Crystal record: CdIn2PbO6 (R3)

This crystal was derived from CdBi2PbO6 (R3) by replacing Bi by In.

r2SCAN: meta-GGA DFT (our DFT code), gave the structure
HSE06: hybrid DFT (our DFT code), relaxed for itself
PBEsol: plane-wave DFT (our DFT code), relaxed for itself
SevenNet-l3i5: machine-learned potential, relaxed for itself

Computing times, on virtual CPUs of a shared AMD EPYC server
Method | k-points | One run
r2SCAN (our DFT code) | 6×6×6 | 62 s on 1 CPU
PBEsol (our DFT code) | 6×6×6 | 32 s on 1 CPU
r2SCAN+rVV10 (our DFT code) | 6×6×6 | 45 s on 1 CPU
SCAN+rVV10 (VASP) | 6×6×6 | not given
HSE06 (our DFT code) | 4×4×4 | 2 min on 1 CPU
SevenNet-l3i5 | n/a | under 1 s on 1 CPU
One run is the wall time to compute the 10-atom cell from scratch, at fixed geometry with those k-points, plus any analysis of its bands, orbitals and charges, which differs between methods. Semilocal runs correct the energies, forces and stresses of HSE06 (our DFT code) for a coarse k-mesh, and a single run's time leaves them out.

Spin-orbit coupling is left out of the properties listed below, though the crystal holds Pb.

Property | r2SCAN | HSE06 | PBEsol | SevenNet-l3i5
Band gap (eV) | 0.77 | 1.76 | 0.20 | n/a
Formation energy (eV/atom) | −1.471 | −1.253 | −1.307 | −1.246
Volume per atom (Å³) | 13.32 | 13.23 | 13.30 | 13.95
Bulk modulus (GPa) | n/a | n/a | 146 | 129
Harmonic-mean electron mass (m_e) | 0.155 | n/a | n/a | n/a
Harmonic-mean hole mass (m_e) | 2.39 | n/a | n/a | n/a
Shear modulus (GPa) | n/a | n/a | 51 | 45
Debye temperature from elasticity (K) | n/a | n/a | 355 | 336
Highest TO phonon at Γ (cm⁻¹) | 596 | 607 | 573 | 533

In r2SCAN the gap is nearly direct; the valence edge is mainly O p.

At 0 K, r2SCAN finds no imaginary vibration at the zone centre.

The crystal is trigonal (R3). Its primitive cell in extended XYZ format, in Å:
10
Lattice="2.7988 1.6159 4.9079 -2.7988 1.6159 4.9079 0 -3.2317 4.9079" pbc="T T T"
O 1.187 -1.734 8.249
O -2.096 -0.161 8.249
O 0.908 1.895 8.249
O -0.879 -1.456 5.748
O -0.821 1.49 5.748
O 1.701 -0.034 5.748
Cd 0 0 7.534
Pb 0 0 14.724
In 0 0 11.605
In 0 0 4.274

Cd has 6 O at 2.22 to 2.47 Å; In has 6 O at 2.13 to 2.25 Å; Pb has 6 O at 2.15 to 2.25 Å.